Relaxed structures: WMo3Se2Te6

In WMo3Se2Te6, one Te atom in 18 (site 4 of 6) was replaced by As or Sb. All runs used one cell of 36 atoms, in which the atoms and the lattice relaxed.

As substituting for Te (site 4 of 6) in WMo3Se2Te6 (P3m1), 1 in 18, relaxed in rev-vdW-DF2 (VASP):
{"group": "P31m", "cell": {"a": 6.018, "c": 27.272}, "sites": [["As", "1a", 0, 0, 0.8119], ["Mo", "1a", 0, 0, 0.118], ["Mo", "1a", 0, 0, 0.6231], ["Mo", "2b", "1/3", "2/3", 0.1181], ["Mo", "2b", "1/3", "2/3", 0.6237], ["Mo", "3c", 0, 0.3333, 0.3787], ["Se", "3c", 0, 0.3336, 0.0592], ["Se", "3c", 0, 0.3341, 0.5647], ["Te", "1a", 0, 0, 0.3113], ["Te", "1a", 0, 0, 0.4462], ["Te", "1a", 0, 0, 0.9426], ["Te", "2b", "1/3", "2/3", 0.3113], ["Te", "2b", "1/3", "2/3", 0.4462], ["Te", "2b", "1/3", "2/3", 0.8064], ["Te", "2b", "1/3", "2/3", 0.9394], ["Te", "3c", 0, 0.331, 0.6914], ["Te", "3c", 0, 0.3332, 0.186], ["W", "3c", 0, 0.3219, 0.8722]]}

Sb substituting for Te (site 4 of 6) in WMo3Se2Te6 (P3m1), 1 in 18, relaxed in rev-vdW-DF2 (VASP):
{"group": "P31m", "cell": {"a": 6.015, "c": 27.487}, "sites": [["Mo", "1a", 0, 0, 0.1193], ["Mo", "1a", 0, 0, 0.6196], ["Mo", "2b", "1/3", "2/3", 0.1193], ["Mo", "2b", "1/3", "2/3", 0.6193], ["Mo", "3c", 0, 0.3334, 0.3782], ["Sb", "1a", 0, 0, 0.8062], ["Se", "3c", 0, 0.3329, 0.5613], ["Se", "3c", 0, 0.3334, 0.061], ["Te", "1a", 0, 0, 0.3113], ["Te", "1a", 0, 0, 0.4451], ["Te", "1a", 0, 0, 0.9449], ["Te", "2b", "1/3", "2/3", 0.3113], ["Te", "2b", "1/3", "2/3", 0.4451], ["Te", "2b", "1/3", "2/3", 0.8102], ["Te", "2b", "1/3", "2/3", 0.9442], ["Te", "3c", 0, 0.3333, 0.1868], ["Te", "3c", 0, 0.3336, 0.6871], ["W", "3c", 0, 0.3284, 0.8772]]}
